Relaxed structures: PbSnSSe

Biaxial strain was applied to PbSnSSe in the (0001) plane. Positive strain is tensile. The atoms and the rest of the lattice relaxed, so that the only stress is the imposed one.

PbSnSSe (R3m), -1.6% biaxial strain in the (0001) plane, relaxed in PBEsol (Quantum ESPRESSO):
{"group": "R3m", "cell": {"a": 4.12, "c": 20.868}, "sites": [["Pb", "3a", 0, 0, 0.5032], ["S", "3a", 0, 0, 0.2531], ["Se", "3a", 0, 0, 0.7471], ["Sn", "3a", 0, 0, 0.9966]]}

PbSnSSe (R3m), -0.8% biaxial strain in the (0001) plane, relaxed in PBEsol (Quantum ESPRESSO):
{"group": "R3m", "cell": {"a": 4.154, "c": 20.69}, "sites": [["Pb", "3a", 0, 0, 0.4968], ["S", "3a", 0, 0, 0.7469], ["Se", "3a", 0, 0, 0.2528], ["Sn", "3a", 0, 0, 0.0035]]}

PbSnSSe (R3m), +0.8% biaxial strain in the (0001) plane, relaxed in PBEsol (Quantum ESPRESSO):
{"group": "R3m", "cell": {"a": 4.221, "c": 20.334}, "sites": [["Pb", "3a", 0, 0, 0.4966], ["S", "3a", 0, 0, 0.747], ["Se", "3a", 0, 0, 0.2528], ["Sn", "3a", 0, 0, 0.0035]]}

PbSnSSe (R3m), +1.6% biaxial strain in the (0001) plane, relaxed in PBEsol (Quantum ESPRESSO):
{"group": "R3m", "cell": {"a": 4.254, "c": 20.154}, "sites": [["Pb", "3a", 0, 0, 0.5034], ["S", "3a", 0, 0, 0.2529], ["Se", "3a", 0, 0, 0.7472], ["Sn", "3a", 0, 0, 0.9964]]}

PbSnSSe (R3m), +1.6% biaxial strain in the (0001) plane, other dimensions held, relaxed in PBEsol (Quantum ESPRESSO):
{"group": "R3m", "cell": {"a": 4.254, "c": 20.513}, "sites": [["Pb", "3a", 0, 0, 0.5034], ["S", "3a", 0, 0, 0.2528], ["Se", "3a", 0, 0, 0.7473], ["Sn", "3a", 0, 0, 0.9966]]}
